Orthorhombic BaCaRu2O6 from first principles

BaCaRu2O6 was built from BaSrRu2O6 (Imm2; itself made from SrRuO3 by substitution) by replacing Sr by Ca.

We optimised the atoms and lattice with plane-wave PBE, keeping the symmetry. For comparison we relaxed it with the machine-learned potential SevenNet-0.

Computing times, on virtual CPUs of a shared Intel Xeon (Granite Rapids) server
Method | k-points | One run
PBE | 7×7×7 | 3.2 min on 1 CPU
HSEsol | 4×4×4 | 4.9 min on 2 CPUs
SevenNet-0 | n/a | under 1 s on 1 CPU
One run is the wall time to compute the 10-atom cell from scratch, at fixed geometry with those k-points, plus any analysis of its bands, orbitals and charges, which differs between methods.

The density of states is a broadened average over interpolated bands, and can be 20% or more from the value at the Fermi level itself. The spins were started parallel, and another order may lie lower.

data_BaCaRu2O6
_symmetry_space_group_name_H-M 'Imm2'
_symmetry_Int_Tables_number 44
_cell_length_a 5.638
_cell_length_b 7.882
_cell_length_c 5.634
_cell_angle_alpha 90
_cell_angle_beta 90
_cell_angle_gamma 90
loop_
_atom_site_label
_atom_site_fract_x
_atom_site_fract_y
_atom_site_fract_z
O1 0.2663 0.2897 0.2672
O2 0 0 0.4072
O3 0.5 0 0.0476
Ca1 0 0 0.9804
Ru1 0 0.2497 0.4979
Ba1 0 0.5 0.0002

Property | PBE | SevenNet-0
Formation energy (eV/atom) | −1.742 | −1.756
Spin moment per atom (μB) | 0.39 | n/a
Volume per atom (Å³) | 12.52 | 12.72
Density of states at E_F (states/eV per atom) | 0.41 | n/a

It has no band gap in PBE, and the states at the Fermi level are mainly Ru d and O p.

At 0 K, SevenNet-0 finds it unstable, with imaginary vibration at the zone centre (down to 76i cm⁻¹).